Relaxed structures: Pt2NiGe2

Hydrostatic pressure was applied to Pt2NiGe2. The atoms and the lattice relaxed at each pressure.

Pt2NiGe2 (Amm2), unstable to distortion according to a learned potential, relaxed in r2SCAN (GPAW):
{"group": "Amm2", "cell": {"a": 7.458, "b": 3.407, "c": 11.904}, "sites": [["Ge", "2a", 0, 0, 0.2557], ["Ge", "2b", 0.5, 0, 0.7595], ["Ge", "4c", 0.2474, 0, 0.4914], ["Ni", "4c", 0.19, 0, 0.84], ["Pt", "2a", 0, 0, 0.0271], ["Pt", "2b", 0.5, 0, 0.9649], ["Pt", "4c", 0.3024, 0, 0.1651]]}

Pt2NiGe2 (Amm2), unstable to distortion according to a learned potential, relaxed in PBEsol (CP2K):
{"group": "Amm2", "cell": {"a": 7.441, "b": 3.474, "c": 11.781}, "sites": [["Ge", "2a", 0, 0, 0.2571], ["Ge", "2b", 0.5, 0, 0.7594], ["Ge", "4c", 0.2473, 0, 0.491], ["Ni", "4c", 0.191, 0, 0.8389], ["Pt", "2a", 0, 0, 0.0262], ["Pt", "2b", 0.5, 0, 0.9677], ["Pt", "4c", 0.3032, 0, 0.1649]]}

Pt2NiGe2 (Amm2), at 2.5 GPa, relaxed in PBE (VASP):
{"group": "Amm2", "cell": {"a": 7.508, "b": 3.43, "c": 11.894}, "sites": [["Ge", "2a", 0, 0, 0.2562], ["Ge", "2b", 0.5, 0, 0.7596], ["Ge", "4c", 0.2472, 0, 0.4911], ["Ni", "4c", 0.1909, 0, 0.8392], ["Pt", "2a", 0, 0, 0.0272], ["Pt", "2b", 0.5, 0, 0.9663], ["Pt", "4c", 0.3024, 0, 0.165]]}

Pt2NiGe2 (Amm2), at 2.5 GPa, relaxed in PBEsol (CP2K):
{"group": "Amm2", "cell": {"a": 7.445, "b": 3.438, "c": 11.724}, "sites": [["Ge", "2a", 0, 0, 0.2571], ["Ge", "2b", 0.5, 0, 0.7595], ["Ge", "4c", 0.2473, 0, 0.4907], ["Ni", "4c", 0.1915, 0, 0.8389], ["Pt", "2a", 0, 0, 0.0266], ["Pt", "2b", 0.5, 0, 0.9678], ["Pt", "4c", 0.3026, 0, 0.1649]]}

Pt2NiGe2 (Amm2), at 5 GPa, relaxed in PBE (VASP):
{"group": "Amm2", "cell": {"a": 7.512, "b": 3.393, "c": 11.839}, "sites": [["Ge", "2a", 0, 0, 0.2563], ["Ge", "2b", 0.5, 0, 0.7597], ["Ge", "4c", 0.2471, 0, 0.4909], ["Ni", "4c", 0.1917, 0, 0.8393], ["Pt", "2a", 0, 0, 0.0275], ["Pt", "2b", 0.5, 0, 0.9663], ["Pt", "4c", 0.3018, 0, 0.1649]]}

Pt2NiGe2 (Amm2), at 5 GPa, relaxed in PBEsol (CP2K):
{"group": "Amm2", "cell": {"a": 7.449, "b": 3.404, "c": 11.673}, "sites": [["Ge", "2a", 0, 0, 0.2572], ["Ge", "2b", 0.5, 0, 0.7597], ["Ge", "4c", 0.2472, 0, 0.4904], ["Ni", "4c", 0.1921, 0, 0.8388], ["Pt", "2a", 0, 0, 0.0268], ["Pt", "2b", 0.5, 0, 0.9679], ["Pt", "4c", 0.3019, 0, 0.1649]]}

Pt2NiGe2 (Amm2), at 7.5 GPa, relaxed in PBE (VASP):
{"group": "Amm2", "cell": {"a": 7.518, "b": 3.357, "c": 11.792}, "sites": [["Ge", "2a", 0, 0, 0.2563], ["Ge", "2b", 0.5, 0, 0.7599], ["Ge", "4c", 0.2471, 0, 0.4907], ["Ni", "4c", 0.1924, 0, 0.8393], ["Pt", "2a", 0, 0, 0.0277], ["Pt", "2b", 0.5, 0, 0.9663], ["Pt", "4c", 0.3012, 0, 0.1648]]}

Pt2NiGe2 (Amm2), at 7.5 GPa, relaxed in r2SCAN (GPAW):
{"group": "Amm2", "cell": {"a": 7.459, "b": 3.315, "c": 11.746}, "sites": [["Ge", "2a", 0, 0, 0.2558], ["Ge", "2b", 0.5, 0, 0.76], ["Ge", "4c", 0.2471, 0, 0.4906], ["Ni", "4c", 0.1918, 0, 0.8399], ["Pt", "2a", 0, 0, 0.028], ["Pt", "2b", 0.5, 0, 0.9652], ["Pt", "4c", 0.3012, 0, 0.1649]]}

Pt2NiGe2 (Amm2), at 7.5 GPa, relaxed in PBEsol (CP2K):
{"group": "Amm2", "cell": {"a": 7.453, "b": 3.373, "c": 11.626}, "sites": [["Ge", "2a", 0, 0, 0.2572], ["Ge", "2b", 0.5, 0, 0.7598], ["Ge", "4c", 0.2472, 0, 0.4902], ["Ni", "4c", 0.1927, 0, 0.8388], ["Pt", "2a", 0, 0, 0.027], ["Pt", "2b", 0.5, 0, 0.968], ["Pt", "4c", 0.3013, 0, 0.1649]]}
